Relaxed structures: BiIn3O6

Biaxial strain was applied to BiIn3O6 in the (11-20) plane. Positive strain is tensile. The atoms and the rest of the lattice relaxed, so that the only stress is the imposed one.

BiIn3O6 (R3), relaxed in PBE (VASP):
{"group": "R3", "cell": {"a": 5.715, "c": 14.987}, "sites": [["Bi", "3a", 0, 0, 0.1361], ["In", "3a", 0, 0, 0.3541], ["In", "3a", 0, 0, 0.6442], ["In", "3a", 0, 0, 0.8574], ["O", "9b", 0.0339, 0.6727, 0.9195], ["O", "9b", 0.0669, 0.3671, 0.4166]]}

BiIn3O6 (R3), -1.2% biaxial strain in the (11-20) plane, relaxed in PBE (VASP):
10
Lattice="4.2809 -2.955 2.8971 0.3797 -5.903 0.0077 4.2766 -2.9479 -2.8833" pbc="T T T"
O 5.47 -6.688 -1.911
O 2.381 -5.892 -1.146
O 5.132 -3.803 -0.894
Bi 7.721 -10.219 0.015
In 5.774 -7.612 0.008
In 3.181 -4.213 0.012
In 1.276 -1.672 0.008
O 3.781 -7.966 0.685
O 6.38 -6.001 1.28
O 3.589 -4.963 2.05

BiIn3O6 (R3), +1.2% biaxial strain in the (11-20) plane, relaxed in PBE (VASP):
10
Lattice="4.3803 -3.0195 2.8175 0.389 -6.0464 -0.008 4.385 -3.0268 -2.8324" pbc="T T T"
O 5.612 -6.856 -1.904
O 2.428 -6.027 -1.113
O 5.254 -3.894 -0.887
Bi 7.909 -10.427 -0.016
In 5.91 -7.824 -0.009
In 3.256 -4.289 -0.012
In 1.303 -1.736 -0.008
O 3.876 -8.169 0.649
O 6.544 -6.147 1.199
O 3.68 -5.095 1.987

BiIn3O6 (R3), +2.4% biaxial strain in the (11-20) plane, relaxed in PBE (VASP):
10
Lattice="4.43 -3.052 2.7773 0.3936 -6.1181 -0.0154 4.4393 -3.0659 -2.8066" pbc="T T T"
O 5.681 -6.942 -1.899
O 2.451 -6.094 -1.098
O 5.314 -3.94 -0.884
Bi 8.005 -10.531 -0.03
In 5.977 -7.93 -0.016
In 3.293 -4.325 -0.024
In 1.316 -1.767 -0.017
O 3.923 -8.269 0.631
O 6.627 -6.22 1.16
O 3.727 -5.163 1.954

BiIn3O6 (R3), +2.4% biaxial strain in the (11-20) plane, other dimensions held, relaxed in PBE (VASP):
10
Lattice="4.4346 -3.059 2.8576 0.3936 -6.1181 0 4.4346 -3.059 -2.8576" pbc="T T T"
O 5.675 -6.945 -1.915
O 2.457 -6.098 -1.12
O 5.319 -3.944 -0.888
Bi 7.988 -10.53 0.003
In 5.977 -7.913 0.007
In 3.286 -4.33 -0.003
In 1.322 -1.762 -0.006
O 3.926 -8.273 0.678
O 6.635 -6.223 1.228
O 3.729 -5.163 2.016
